Relaxed structures: HfZrN2

One point defect at a time was put into strained HfZrN2: Hf vacancy; Zr-on-Hf antisite. The perfect cell has 36 atoms. Its lattice was held, and the atoms relaxed.

HfZrN2 (P-6m2), under -1.2% of biaxial strain in the (0001) plane, relaxed in PBEsol (VASP):
{"group": "P-6m2", "cell": {"a": 3.104, "c": 5.446}, "sites": [["Hf", "1d", "1/3", "2/3", 0.5], ["N", "2i", "2/3", "1/3", 0.254], ["Zr", "1a", 0, 0, 0]]}

A neutral Hf vacancy in HfZrN2 (P-6m2), under -1.2% of biaxial strain in the (0001) plane, 36-atom cell, relaxed in PBEsol (VASP):
{"group": "R3m", "cell": {"a": 9.312, "c": 16.338}, "sites": [["Hf", "3a", 0, 0, 0.2792], ["Hf", "3a", 0, 0, 0.9437], ["Hf", "18c", 0.0029, 0.3406, 0.2775], ["N", "9b", 0.1, 0.55, 0.3621], ["N", "9b", 0.1005, 0.5502, 0.1927], ["N", "9b", 0.1082, 0.5541, 0.0254], ["N", "9b", 0.1083, 0.5541, 0.8637], ["N", "9b", 0.11, 0.555, 0.5295], ["N", "9b", 0.1106, 0.5553, 0.6934], ["Zr", "9b", 0.2175, 0.1087, 0.7746], ["Zr", "9b", 0.2184, 0.1092, 0.4465], ["Zr", "9b", 0.2197, 0.1099, 0.1124]]}

A neutral Zr-on-Hf antisite in HfZrN2 (P-6m2), under -1.2% of biaxial strain in the (0001) plane, 36-atom cell, relaxed in PBEsol (VASP):
{"group": "R3m", "cell": {"a": 9.312, "c": 16.338}, "sites": [["Hf", "3a", 0, 0, 0.2777], ["Hf", "3a", 0, 0, 0.9446], ["Hf", "18c", 0, 0.3332, 0.9444], ["N", "9b", 0.1086, 0.5543, 0.3602], ["N", "9b", 0.1087, 0.5544, 0.1952], ["N", "9b", 0.1109, 0.5555, 0.8625], ["N", "9b", 0.111, 0.5555, 0.0263], ["N", "9b", 0.111, 0.2221, 0.8625], ["N", "9b", 0.111, 0.2221, 0.0265], ["Zr", "3a", 0, 0, 0.611], ["Zr", "9b", 0.2219, 0.1109, 0.7776], ["Zr", "9b", 0.2219, 0.111, 0.1113], ["Zr", "9b", 0.2221, 0.1111, 0.4444]]}
